Relaxed structures: Ga2O3

One point defect at a time was put into Ga2O3: O vacancy (site 3 of 3); Ga vacancy (4-fold site); O interstitial. The perfect cell has 30 atoms. Its lattice was held, and the atoms relaxed.

Ga2O3 (P-1), relaxed in PBE (VASP):
{"group": "P-1", "cell": {"a": 3.088, "b": 5.883, "c": 6.423, "alpha": 76.73, "beta": 76.09, "gamma": 90.0}, "sites": [["Ga", "2i", 0.0898, 0.7947, 0.8203], ["Ga", "2i", 0.3416, 0.686, 0.3169], ["O", "2i", 0.1635, 0.109, 0.6729], ["O", "2i", 0.1737, 0.5643, 0.6527], ["O", "2i", 0.496, 0.2566, 0.008]]}

A neutral O vacancy (site 3 of 3) in Ga2O3 (P-1), 30-atom cell, relaxed in PBE (VASP):
29
Lattice="-1.3983 -3.0876 5.7146 -4.836 -1.5438 -5.7223 6.2342 -4.6314 0.0077" pbc="T T T"
O 0.982 -4.649 -4.281
Ga -3.363 -3.201 -3.768
O -1.391 -3.053 -3.264
O 2.764 -6.19 -2.574
O -3.462 -4.647 -2.43
Ga -1.541 -4.637 -1.789
Ga -1.477 -1.532 -1.827
O 0.412 -7.736 -1.498
O 0.411 -4.602 -1.493
Ga 1.383 -6.174 -1.219
Ga 1.411 -3.043 -1.17
Ga -4.754 -4.587 -0.803
O 4.323 -4.638 -0.655
O -1.897 -6.179 -0.63
O -1.871 -3.072 -0.643
O 1.876 -6.153 0.587
O 1.866 -3.077 0.65
Ga 4.796 -4.635 1.145
Ga -1.405 -6.182 1.158
Ga -1.381 -3.09 1.156
O -0.402 -1.528 1.431
O -0.408 -4.642 1.458
Ga 1.538 -7.724 1.724
Ga 1.523 -4.645 1.824
O -2.792 -3.121 2.42
O 3.461 -4.636 2.483
O 1.381 -6.193 3.207
Ga 3.317 -6.179 3.907
O -0.953 -4.568 4.274

A neutral Ga vacancy (4-fold site) in Ga2O3 (P-1), 30-atom cell, spin-polarized, relaxed in PBE (VASP):
29
Lattice="-1.3983 -3.0876 5.7146 -4.836 -1.5438 -5.7223 6.2342 -4.6314 0.0077" pbc="T T T"
O 1.011 -4.632 -4.217
Ga -3.273 -3.097 -3.916
O -1.369 -3.086 -3.277
O 2.759 -6.229 -2.456
O -3.429 -4.627 -2.476
Ga -1.534 -1.489 -1.853
Ga -1.519 -4.653 -1.814
O 0.422 -7.713 -1.593
O 0.394 -4.622 -1.413
Ga 1.401 -6.173 -1.171
Ga -4.84 -4.632 -1.239
Ga 1.405 -3.086 -1.146
O -1.948 -3.067 -0.725
O -1.828 -6.191 -0.629
O 4.377 -4.64 -0.553
O 1.848 -6.164 0.619
O -4.424 -4.645 0.575
O 1.899 -3.087 0.631
Ga -1.376 -6.142 1.171
Ga 4.853 -4.671 1.229
O -0.374 -4.607 1.498
O -0.367 -1.561 1.553
Ga 1.585 -7.718 1.77
Ga 1.542 -4.625 1.817
O 3.455 -4.625 2.5
O -2.892 -3.081 2.598
O 1.347 -6.134 3.259
Ga 3.269 -6.214 3.907
O -0.987 -4.643 4.176

A neutral O interstitial in Ga2O3 (P-1), 30-atom cell, relaxed in PBE (VASP):
31
Lattice="-1.3983 -3.0876 5.7146 -4.836 -1.5438 -5.7223 6.2342 -4.6314 0.0077" pbc="T T T"
O 0.94 -4.648 -4.199
Ga -3.278 -3.042 -3.976
O -1.353 -3.067 -3.263
O 2.845 -6.184 -2.606
O -3.46 -4.555 -2.447
Ga -1.438 -1.524 -1.868
Ga -1.501 -4.604 -1.813
O 0.439 -7.642 -1.483
O 0.428 -4.613 -1.459
Ga 1.453 -6.126 -1.37
Ga -4.853 -4.571 -1.166
Ga 1.405 -3.08 -1.085
O 4.569 -4.586 -0.708
O -1.746 -3.065 -0.697
O -1.858 -6.133 -0.626
O 2.685 -5.95 0.058
O -4.314 -4.574 0.588
O 1.866 -3.085 0.697
O 1.467 -6.116 0.882
Ga 4.747 -4.623 1.131
Ga -1.446 -3.013 1.121
Ga -1.369 -6.147 1.159
O -0.483 -4.551 1.531
O -0.418 -1.492 1.46
Ga 1.494 -7.769 1.874
Ga 1.412 -4.513 2.005
O -2.796 -3.012 2.433
O 3.419 -4.603 2.496
O 1.368 -6.154 3.354
Ga 3.313 -6.115 3.902
O -0.928 -4.608 4.242
